Relaxed structures: Gd2O3

In Gd2O3, one Gd atom in 12 was replaced by Y, La or Eu. All runs used one cell of 30 atoms, in which the atoms and the lattice relaxed.

Y substituting for Gd in Gd2O3 (P-3m1), 1 in 12, spin-polarized, relaxed in PBEsol:
{"group": "P31m", "cell": {"a": 6.403, "c": 11.662}, "sites": [["Gd", "1a", 0, 0, 0.1234], ["Gd", "2b", "1/3", "2/3", 0.1241], ["Gd", "2b", "1/3", "2/3", 0.6238], ["Gd", "3c", 0, 0.332, 0.377], ["Gd", "3c", 0, 0.3328, 0.8758], ["O", "1a", 0, 0, 0.3216], ["O", "1a", 0, 0, 0.8219], ["O", "2b", "1/3", "2/3", 0.3239], ["O", "2b", "1/3", "2/3", 0.822], ["O", "3c", 0, 0.3308, 0.6763], ["O", "3c", 0, 0.3336, 0.1775], ["O", "3c", 0, 0.667, 0.9996], ["O", "3c", 0, 0.6719, 0.5008], ["Y", "1a", 0, 0, 0.6248]]}

La substituting for Gd in Gd2O3 (P-3m1), 1 in 12, spin-polarized, relaxed in PBEsol:
{"group": "P31m", "cell": {"a": 6.443, "c": 11.704}, "sites": [["Gd", "1a", 0, 0, 0.8758], ["Gd", "2b", "1/3", "2/3", 0.3755], ["Gd", "2b", "1/3", "2/3", 0.878], ["Gd", "3c", 0, 0.6625, 0.6268], ["Gd", "3c", 0, 0.6659, 0.1227], ["La", "1a", 0, 0, 0.3819], ["O", "1a", 0, 0, 0.1735], ["O", "1a", 0, 0, 0.6734], ["O", "2b", "1/3", "2/3", 0.1744], ["O", "2b", "1/3", "2/3", 0.6804], ["O", "3c", 0, 0.3348, 0.9982], ["O", "3c", 0, 0.3456, 0.5017], ["O", "3c", 0, 0.6591, 0.3201], ["O", "3c", 0, 0.6676, 0.8235]]}
